Hf2MnN (Cmcm)

This crystal was built from Hf2ZnN (Cmcm) by replacing Zn by Mn.

How was it computed?
r2SCAN: meta-GGA DFT (our DFT code), gave the structure
HSE06: hybrid DFT (our DFT code), relaxed for itself
PBEsol: plane-wave DFT (our DFT code), relaxed for itself

Computing times, on virtual CPUs of a shared AMD EPYC server
Method | k-points | One run
r2SCAN (our DFT code) | 12×9×12 | 1.7 min on 4 CPUs
PBEsol (our DFT code) | 12×9×12 | 1.7 min on 2 CPUs
mBEEF (VASP) | 12×9×12 | not given
r2SCAN (our DFT code, second run) | 12×9×12 | 1.7 min on 2 CPUs
HSE06 (our DFT code) | 10×7×10 | 76 s on 16 CPUs
PBEsol+DMFT (w2dynamics) | 12×8×12 | not given
One run is the wall time to compute the 8-atom cell from scratch, at fixed geometry with those k-points, plus any analysis of its bands, orbitals and charges, which differs between methods. DMFT's k-points and times are for primitive cells, which can have fewer atoms, and one run covers its bands and all the iterations of its loop.

A machine-learned potential finds that this structure, once disturbed, distorts and gains at least 46 meV per atom. r2SCAN tends to overstate a metal's moments. The formation energy's elemental references include antiferromagnetic fcc Mn. HSE06 tends to make a metal's bands too wide and its moments too large, so a GGA is often nearer to measurement. Bulk Hf2MnN was computed with parallel spins. At its relaxed geometry under PBEsol, the lower of two antiparallel starts ends within 15 meV per magnetic atom, so the true order is left open. That test may not hold for r2SCAN, which finds much larger moments.

Where are the atoms?
The crystal is orthorhombic, Cmcm (No. 63), with a = 3.148 Å, b = 17.216 Å, c = 4.531 Å. Its sites are N 4c (0, 0.2985, 1/4); Mn 4c (0, 0.5393, 1/4); Hf 4c (0, 0.1077, 3/4), 4c (0, 0.7085, 1/4).

What is known of its stability?
At 0 K, r2SCAN finds no imaginary vibration at the zone centre, though the machine-learned potential PET-OMat-S finds it unstable, with imaginary vibration in a supercell of 64 atoms (down to 65i cm⁻¹).

What does the calculation predict?
Formation energy (eV/atom): r2SCAN gives −0.983, HSE06 gives −0.899, PBEsol gives −0.853
Spin moment per atom (μB): r2SCAN gives 0.91, HSE06 gives 0.96, PBEsol gives 0.80
Volume per atom (Å³): r2SCAN gives 15.35, HSE06 gives 15.77, PBEsol gives 14.57
Bulk modulus (GPa): PBEsol gives 137

It has no band gap in r2SCAN, and the states at the Fermi level are mainly Hf d. It has none in HSE06 either. Dynamical mean-field theory (PBEsol+DMFT in w2dynamics; U = 6.8 eV and J = 0.76 eV on Mn d; a static U of 6 eV on N p) describes the paramagnet at 600 K. Such results depend on U and J, and some true Mott insulators stay metals. The paramagnet is a bad metal, in which d electrons of Mn scatter too strongly to form quasiparticles, so it has no mass enhancement. It has unscreened d moments of up to 3.3 μB.